Crystal record: C7H3F2Bi (P21/m)

This crystal was derived from C7H3F2N (P21/m) by replacing N by Bi.

Structure relaxed by r2SCAN+D3(BJ) in our DFT code. Relaxed separately: rVV10 (our DFT code) and r2SCAN+rVV10+SOC (our DFT code).

Computing times, on virtual CPUs of a shared AMD EPYC server
Method | k-points | One run
r2SCAN+D3(BJ) (our DFT code) | 5×3×2 | 56 s on 1 CPU
r2SCAN+D3(BJ) (VASP) | 5×3×2 | not given
rVV10 (our DFT code) | 5×3×2 | 30 s on 1 CPU
r2SCAN+rVV10+SOC (our DFT code) | 5×3×2 | 71 s on 4 CPUs
HSE06+D3(BJ) (our DFT code) | 5×3×2 | 91 s on 2 CPUs
One run is the wall time to compute the 26-atom cell from scratch, at fixed geometry with those k-points, plus any analysis of its bands, orbitals and charges, which differs between methods. Semilocal runs correct the energies, forces and stresses of HSE06+D3(BJ) (our DFT code) for a coarse k-mesh, and a single run's time leaves them out.

An atom moved by 1.2 Å as the cell relaxed, so its bonds may not be those that it was built with. The cell's proportions changed by 27% as it relaxed. A machine-learned potential finds that this structure, once disturbed, distorts and gains at least 29 meV per atom. The formation energy's elemental references include diamond-cubic C.

data_C7H3F2Bi
_symmetry_space_group_name_H-M 'P21/m'
_symmetry_Int_Tables_number 11
_cell_length_a 3.499
_cell_length_b 7.535
_cell_length_c 13.191
_cell_angle_alpha 90
_cell_angle_beta 93.99
_cell_angle_gamma 90
loop_
_atom_site_label
_atom_site_fract_x
_atom_site_fract_y
_atom_site_fract_z
H1 0.4545 0.5366 0.2846
H2 0.2127 0.25 0.0067
C1 0.4672 0.25 0.2997
C2 0.4244 0.0899 0.2461
C3 0.3341 0.0947 0.1425
C4 0.285 0.25 0.0875
C5 0.5293 0.25 0.4101
Bi1 0.0477 0.25 0.5089
F1 0.2876 0.5606 0.0929

Property | Method and value
Band gap (eV) | r2SCAN+rVV10+SOC gives 0.13
Formation energy (eV/atom) | r2SCAN+D3(BJ) gives −0.123, rVV10 gives −0.143, r2SCAN+rVV10+SOC gives −0.099
Volume per atom (Å³) | r2SCAN+D3(BJ) gives 13.34, rVV10 gives 13.36, r2SCAN+rVV10+SOC gives 13.13
Highest TO phonon at Γ (cm⁻¹) | rVV10 gives 3169

At 0 K, rVV10 finds it unstable against strain.